Relaxed structures: Ti2Co2SiGe

The Ge and Si atoms of Ti2Co2SiGe were arranged in different patterns on the sites that they share. All patterns used one cell of 24 atoms with 8 of these sites, and the atoms and the lattice relaxed.

Ti2Co2SiGe (Pmc21), Pmc21 order with 25% unlike pairs, relaxed in r2SCAN:
{"group": "Pmc2_1", "cell": {"a": 3.73, "b": 13.791, "c": 6.148}, "sites": [["Co", "2a", 0, 0.0924, 0.6364], ["Co", "2a", 0, 0.4101, 0.1454], ["Co", "2b", 0.5, 0.1648, 0.3549], ["Co", "2b", 0.5, 0.3468, 0.863], ["Ge", "2a", 0, 0.0714, 0.2589], ["Ge", "2b", 0.5, 0.1832, 0.7349], ["Si", "2a", 0, 0.4315, 0.7763], ["Si", "2b", 0.5, 0.3233, 0.2301], ["Ti", "2a", 0, 0.2284, 0.0171], ["Ti", "2a", 0, 0.2799, 0.5115], ["Ti", "2b", 0.5, 0.0243, 0.9791], ["Ti", "2b", 0.5, 0.4727, 0.4924]]}

Ti2Co2SiGe (Pmc21), Pmc21 order with 25% unlike pairs, relaxed in PBEsol:
{"group": "Pmc2_1", "cell": {"a": 3.709, "b": 13.781, "c": 6.098}, "sites": [["Co", "2a", 0, 0.0933, 0.6389], ["Co", "2a", 0, 0.4091, 0.1473], ["Co", "2b", 0.5, 0.1635, 0.3527], ["Co", "2b", 0.5, 0.3475, 0.8608], ["Ge", "2a", 0, 0.07, 0.2592], ["Ge", "2b", 0.5, 0.1846, 0.7347], ["Si", "2a", 0, 0.4328, 0.7761], ["Si", "2b", 0.5, 0.322, 0.2302], ["Ti", "2a", 0, 0.2268, 0.0191], ["Ti", "2a", 0, 0.2811, 0.5141], ["Ti", "2b", 0.5, 0.026, 0.9767], ["Ti", "2b", 0.5, 0.4716, 0.4903]]}

Ti2Co2SiGe (Pmc21), Pmc21 order with 67% unlike pairs, relaxed in r2SCAN:
{"group": "Pmc2_1", "cell": {"a": 3.735, "b": 6.888, "c": 6.147}, "sites": [["Co", "2a", 0, 0.3251, 0.1389], ["Co", "2b", 0.5, 0.1905, 0.8561], ["Ge", "2b", 0.5, 0.1402, 0.2365], ["Si", "2a", 0, 0.361, 0.7726], ["Ti", "2a", 0, 0.052, 0.5187], ["Ti", "2b", 0.5, 0.4481, 0.4911]]}

Ti2Co2SiGe (Pmc21), Pmc21 order with 67% unlike pairs, relaxed in PBEsol:
{"group": "Pmc2_1", "cell": {"a": 3.712, "b": 6.887, "c": 6.098}, "sites": [["Co", "2a", 0, 0.3227, 0.1414], ["Co", "2b", 0.5, 0.1918, 0.8544], ["Ge", "2b", 0.5, 0.1375, 0.2364], ["Si", "2a", 0, 0.3636, 0.7723], ["Ti", "2a", 0, 0.0551, 0.521], ["Ti", "2b", 0.5, 0.4457, 0.4884]]}

Ti2Co2SiGe (Pm), Pm order with 58% unlike pairs, relaxed in PBEsol:
{"group": "Pm", "cell": {"a": 6.102, "b": 3.712, "c": 13.765, "beta": 90.01}, "sites": [["Co", "1a", 0.3548, 0, 0.9747], ["Co", "1a", 0.3664, 0, 0.4699], ["Co", "1a", 0.8529, 0, 0.2862], ["Co", "1a", 0.8545, 0, 0.7824], ["Co", "1b", 0.1382, 0.5, 0.7206], ["Co", "1b", 0.1409, 0.5, 0.2166], ["Co", "1b", 0.6417, 0.5, 0.0403], ["Co", "1b", 0.6515, 0.5, 0.5355], ["Ge", "1a", 0.2355, 0, 0.3091], ["Ge", "1a", 0.2374, 0, 0.8102], ["Ge", "1a", 0.7364, 0, 0.9473], ["Ge", "1b", 0.268, 0.5, 0.5596], ["Si", "1a", 0.733, 0, 0.447], ["Si", "1b", 0.2726, 0.5, 0.0601], ["Si", "1b", 0.771, 0.5, 0.6962], ["Si", "1b", 0.7726, 0.5, 0.1975], ["Ti", "1a", 0.4893, 0, 0.1553], ["Ti", "1a", 0.49, 0, 0.6553], ["Ti", "1a", 0.9817, 0, 0.6005], ["Ti", "1a", 0.9887, 0, 0.1018], ["Ti", "1b", 0.0137, 0.5, 0.4049], ["Ti", "1b", 0.0209, 0.5, 0.906], ["Ti", "1b", 0.5216, 0.5, 0.8505], ["Ti", "1b", 0.5223, 0.5, 0.3512]]}

Ti2Co2SiGe (Pm), Pm order with 42% unlike pairs, relaxed in r2SCAN:
{"group": "Pm", "cell": {"a": 6.15, "b": 3.733, "c": 13.777, "beta": 90.25}, "sites": [["Co", "1a", 0.1406, 0, 0.2794], ["Co", "1a", 0.1408, 0, 0.7852], ["Co", "1a", 0.6457, 0, 0.9618], ["Co", "1a", 0.6458, 0, 0.4676], ["Co", "1b", 0.3645, 0.5, 0.0257], ["Co", "1b", 0.3679, 0.5, 0.5318], ["Co", "1b", 0.8555, 0.5, 0.7144], ["Co", "1b", 0.858, 0.5, 0.2077], ["Ge", "1a", 0.2645, 0, 0.4428], ["Ge", "1a", 0.7638, 0, 0.3017], ["Ge", "1b", 0.236, 0.5, 0.6929], ["Ge", "1b", 0.2376, 0.5, 0.1892], ["Si", "1a", 0.2766, 0, 0.9415], ["Si", "1a", 0.7753, 0, 0.8028], ["Si", "1b", 0.7319, 0.5, 0.0489], ["Si", "1b", 0.7328, 0.5, 0.5531], ["Ti", "1a", 0.0106, 0, 0.5973], ["Ti", "1a", 0.0129, 0, 0.0929], ["Ti", "1a", 0.5197, 0, 0.1442], ["Ti", "1a", 0.5213, 0, 0.6489], ["Ti", "1b", 0.4845, 0.5, 0.3477], ["Ti", "1b", 0.4944, 0.5, 0.8463], ["Ti", "1b", 0.9825, 0.5, 0.3984], ["Ti", "1b", 0.9925, 0.5, 0.8989]]}

Ti2Co2SiGe (Pm), Pm order with 42% unlike pairs, relaxed in PBEsol:
{"group": "Pm", "cell": {"a": 6.1, "b": 3.711, "c": 13.773, "beta": 90.24}, "sites": [["Co", "1a", 0.143, 0, 0.2785], ["Co", "1a", 0.143, 0, 0.784], ["Co", "1a", 0.6477, 0, 0.9627], ["Co", "1a", 0.6479, 0, 0.4683], ["Co", "1b", 0.3625, 0.5, 0.0251], ["Co", "1b", 0.3652, 0.5, 0.5309], ["Co", "1b", 0.8537, 0.5, 0.7153], ["Co", "1b", 0.8556, 0.5, 0.2091], ["Ge", "1a", 0.2647, 0, 0.4414], ["Ge", "1a", 0.764, 0, 0.3032], ["Ge", "1b", 0.236, 0.5, 0.6916], ["Ge", "1b", 0.2375, 0.5, 0.1878], ["Si", "1a", 0.2762, 0, 0.9403], ["Si", "1a", 0.775, 0, 0.804], ["Si", "1b", 0.7321, 0.5, 0.0502], ["Si", "1b", 0.733, 0.5, 0.5545], ["Ti", "1a", 0.0139, 0, 0.5959], ["Ti", "1a", 0.0156, 0, 0.0916], ["Ti", "1a", 0.522, 0, 0.1458], ["Ti", "1a", 0.5229, 0, 0.6503], ["Ti", "1b", 0.4817, 0.5, 0.3459], ["Ti", "1b", 0.4916, 0.5, 0.8451], ["Ti", "1b", 0.9803, 0.5, 0.3999], ["Ti", "1b", 0.9903, 0.5, 0.9]]}
